Relaxed structures: Ti4InAlC2

In Ti4InAlC2, one Al atom in 4 was replaced by Si or Zn. All runs used one cell of 32 atoms, in which the atoms and the lattice relaxed.

Ti4InAlC2 (P-6m2), relaxed in LDA (Quantum ESPRESSO):
{"group": "P-6m2", "cell": {"a": 3.05, "c": 13.687}, "sites": [["Al", "1b", 0, 0, 0.5], ["C", "2h", "1/3", "2/3", 0.2545], ["In", "1e", "2/3", "1/3", 0], ["Ti", "2g", 0, 0, 0.1742], ["Ti", "2i", "2/3", "1/3", 0.3367]]}

Si substituting for Al in Ti4InAlC2 (P-6m2), 1 in 4, relaxed in LDA (Quantum ESPRESSO):
{"group": "P-6m2", "cell": {"a": 6.096, "c": 13.561}, "sites": [["Al", "3k", 0.5029, 0.0059, 0.5], ["C", "2h", "1/3", "2/3", 0.2575], ["C", "6n", 0.3325, 0.1662, 0.2562], ["In", "1e", "2/3", "1/3", 0], ["In", "3j", 0.1668, 0.3336, 0], ["Si", "1b", 0, 0, 0.5], ["Ti", "2g", 0, 0, 0.1751], ["Ti", "2i", "2/3", "1/3", 0.3379], ["Ti", "6n", 0.0014, 0.5007, 0.1756], ["Ti", "6n", 0.1656, 0.3312, 0.3408]]}

Zn substituting for Al in Ti4InAlC2 (P-6m2), 1 in 4, relaxed in LDA (Quantum ESPRESSO):
{"group": "P-6m2", "cell": {"a": 6.095, "c": 13.695}, "sites": [["Al", "3k", 0.5022, 0.0044, 0.5], ["C", "2h", "1/3", "2/3", 0.2554], ["C", "6n", 0.3331, 0.1666, 0.2547], ["In", "1e", "2/3", "1/3", 0], ["In", "3j", 0.1667, 0.3334, 0], ["Ti", "2g", 0, 0, 0.1741], ["Ti", "2i", "2/3", "1/3", 0.3362], ["Ti", "6n", 0.0004, 0.5002, 0.1745], ["Ti", "6n", 0.166, 0.3319, 0.3371], ["Zn", "1b", 0, 0, 0.5]]}
